Tetragonal HgBrI from first principles

HgBrI was derived from HgClI (P-4m2; itself made from HgI2 by substitution) by replacing Cl by Br.

Quantum ESPRESSO relaxed the cell in PBE+D3(BJ), with PseudoDojo 0.4.1 norm-conserving PBE pseudopotentials, cutoffs of 80 Ry for the orbitals and 320 Ry for the density, and Gaussian smearing of 0.02 eV. That geometry also served for G0W0@PBE (ABINIT) and TPSS (VASP). A copy was also relaxed with the machine-learned potential SevenNet-l3i5+D3(BJ).

Computing times, on virtual CPUs of a shared server
Method | k-points | One run
PBE+D3(BJ) (Quantum ESPRESSO) | 6×6×2 | 2.4 min on 2 CPUs
TPSS (VASP) | 6×6×2 | not given
HSE06@PBE (GPAW) | 3×3×1 | not given
G0W0@PBE (ABINIT) | 3×3×1 | not given
SevenNet-l3i5+D3(BJ) | n/a | under 1 s on 1 CPU
One run is the wall time to compute the 6-atom cell from scratch, at fixed geometry with those k-points, plus any analysis of its bands, orbitals and charges, which differs between methods.

The G0W0@PBE gap is rough, as its k-mesh is coarse. Spin-orbit coupling is left out of the properties listed below, though the crystal holds Hg and I. The formation energy's elemental references include the Br2 molecule and the I2 molecule.

{"space_group": "P-4m2 (No. 115)", "abc_angstrom": [4.325, 4.325, 11.705], "angles": [90, 90, 90], "sites": [["Br", "2g", 0.5, 0, 0.1342], ["I", "2g", 0, 0.5, 0.3448], ["Hg", "1d", 0, 0, 0.5], ["Hg", "1b", 0.5, 0.5, 0]]}

Property | Method and value
Band gap (eV) | PBE+D3(BJ) gives 0.86, G0W0@PBE gives 1.66, TPSS gives 1.04
Formation energy (eV/atom) | PBE+D3(BJ) gives −0.605, SevenNet-l3i5+D3(BJ) gives −0.595
Volume per atom (Å³) | PBE+D3(BJ) gives 36.50, SevenNet-l3i5+D3(BJ) gives 37.48

In PBE+D3(BJ) the gap is direct; the valence edge is mainly I p; the conduction edge is mainly Hg s and Br p.

At 0 K, SevenNet-l3i5+D3(BJ) finds a vibration that is very soft or unstable.